Relaxed structures: MoVSeTe3

In MoVSeTe3, every Mo atom was replaced by Sn or W. Each began in the structure of MoVSeTe3, and the atoms and the lattice relaxed within its symmetry.

WVSeTe3 (P3m1), spin-polarized, relaxed in rev-vdW-DF2 (VASP):
{"group": "P3m1", "cell": {"a": 3.487, "c": 13.674}, "sites": [["Se", "1a", 0, 0, 0.8781], ["Te", "1a", 0, 0, 0.6251], ["Te", "1c", "2/3", "1/3", 0.1155], ["Te", "1c", "2/3", "1/3", 0.3751], ["V", "1a", 0, 0, 0.2452], ["W", "1c", "2/3", "1/3", 0.761]]}
